Trigonal Hf2Ni12Si7 from first principles

The starting structure is a calculated one from the Alexandria database (agm005661392).

How was it computed?
Structure relaxed by r2SCAN in our DFT code. Also run on that structure: the hybrid HSE06 (our DFT code). Relaxed separately: PBEsol (our DFT code) and the machine-learned potential MACE-MPA-0.

Computing times, on virtual CPUs of a shared Intel Xeon server
Method | k-points | One run
r2SCAN (our DFT code) | 4×4×9 | 5 min on 1 CPU
r2SCAN (VASP) | 4×4×9 | not given
PBEsol (our DFT code) | 4×4×9 | 3.7 min on 1 CPU
mBEEF (VASP) | 4×4×9 | not given
r2SCAN+rVV10 (our DFT code) | 4×4×9 | 1.9 min on 2 CPUs
HSE06 (our DFT code) | 4×4×9 | 4.6 min on 12 CPUs
HSEsol (our DFT code) | 4×4×9 | 3.2 min on 12 CPUs
MACE-MPA-0 | n/a | 1 s on 1 CPU
One run is the wall time to compute the 21-atom cell from scratch, at fixed geometry with those k-points, plus any analysis of its bands, orbitals and charges, which differs between methods.

The properties listed below are for a state with no moment on Ni. HSE06 tends to make a metal's bands too wide and its moments too large, so a GGA is often nearer to measurement. The density of states is a broadened average over interpolated bands, and can be 20% or more from the value at the Fermi level itself.

Where are the atoms?
{"space_group": "P-3 (No. 147)", "abc_angstrom": [9.148, 9.148, 3.512], "angles": [90, 90, 120], "sites": [["Si", "1a", 0, 0, 0], ["Si", "6g", 0.4095, 0.1199, 0.2494], ["Ni", "6g", 0.6183, 0.0571, 0.2518], ["Ni", "6g", 0.1139, 0.2623, 0.2485], ["Hf", "2d", 0.3333, 0.6667, 0.2533]]}

What does the calculation predict?
Method | Formation energy (eV/atom) | Volume per atom (Å³) | Bulk modulus (GPa) | Density of states within 0.4 eV of E_F (states/eV per atom)
r2SCAN | −0.627 | 12.12 | n/a | 0.47
HSE06 | n/a | n/a | n/a | 0.35
PBEsol | −0.696 | 12.03 | n/a | 0.50
MACE-MPA-0 | −0.646 | 12.45 | 162 | n/a

It has no band gap in r2SCAN. It has none in HSE06 or HSEsol either. The tight-binding model GFN1-xTB has no result, as it relaxes the crystal to another structure.

What is known of its stability?
At 0 K, MACE-MPA-0 finds it unstable, with imaginary vibration at the zone centre (down to 94i cm⁻¹).